Relaxed structures: PbSnSTe

One point defect at a time was put into PbSnSTe: Sn vacancy; Te vacancy; Pb vacancy. The perfect cell has 28 atoms. Its lattice was held, and the atoms relaxed.

PbSnSTe (R3m), relaxed in PBEsol (GPAW):
{"group": "R3m", "cell": {"a": 4.302, "c": 20.981}, "sites": [["Pb", "3a", 0, 0, 0.4939], ["S", "3a", 0, 0, 0.7432], ["Sn", "3a", 0, 0, 0.0118], ["Te", "3a", 0, 0, 0.2511]]}

A neutral Sn vacancy in PbSnSTe (R3m), 28-atom cell, relaxed in PBEsol (GPAW):
{"group": "R3", "cell": {"a": 11.383, "c": 20.981}, "sites": [["Pb", "3a", 0, 0, 0.3667], ["Pb", "9b", 0.0494, 0.8115, 0.0326], ["Pb", "9b", 0.1348, 0.4354, 0.3646], ["S", "3a", 0, 0, 0.1129], ["S", "9b", 0.0522, 0.7944, 0.7765], ["S", "9b", 0.1402, 0.4305, 0.1109], ["Sn", "9b", 0.0531, 0.808, 0.5145], ["Sn", "9b", 0.1467, 0.4229, 0.8501], ["Te", "3a", 0, 0, 0.6024], ["Te", "9b", 0.0498, 0.8103, 0.2725], ["Te", "9b", 0.1472, 0.429, 0.6025]]}

A neutral Te vacancy in PbSnSTe (R3m), 28-atom cell, spin-polarized, relaxed in PBEsol (GPAW):
{"group": "R3", "cell": {"a": 11.383, "c": 20.981}, "sites": [["Pb", "3a", 0, 0, 0.3653], ["Pb", "9b", 0.0575, 0.816, 0.0318], ["Pb", "9b", 0.1581, 0.4518, 0.3661], ["S", "3a", 0, 0, 0.1108], ["S", "9b", 0.0227, 0.7685, 0.783], ["S", "9b", 0.1011, 0.4105, 0.103], ["Sn", "3a", 0, 0, 0.8498], ["Sn", "9b", 0.0474, 0.8251, 0.5135], ["Sn", "9b", 0.1512, 0.4274, 0.8491], ["Te", "9b", 0.0621, 0.8138, 0.275], ["Te", "9b", 0.1463, 0.4215, 0.6012]]}

A neutral Pb vacancy in PbSnSTe (R3m), 28-atom cell, relaxed in PBEsol (GPAW):
{"group": "R3", "cell": {"a": 11.383, "c": 20.981}, "sites": [["Pb", "9b", 0.0513, 0.8118, 0.3166], ["Pb", "9b", 0.1449, 0.422, 0.6532], ["S", "3a", 0, 0, 0.3943], ["S", "9b", 0.0539, 0.8114, 0.0618], ["S", "9b", 0.1279, 0.4042, 0.3977], ["Sn", "3a", 0, 0, 0.135], ["Sn", "9b", 0.0297, 0.7966, 0.8025], ["Sn", "9b", 0.1396, 0.4283, 0.1338], ["Te", "3a", 0, 0, 0.8906], ["Te", "9b", 0.0494, 0.8149, 0.5568], ["Te", "9b", 0.1406, 0.4253, 0.8881]]}
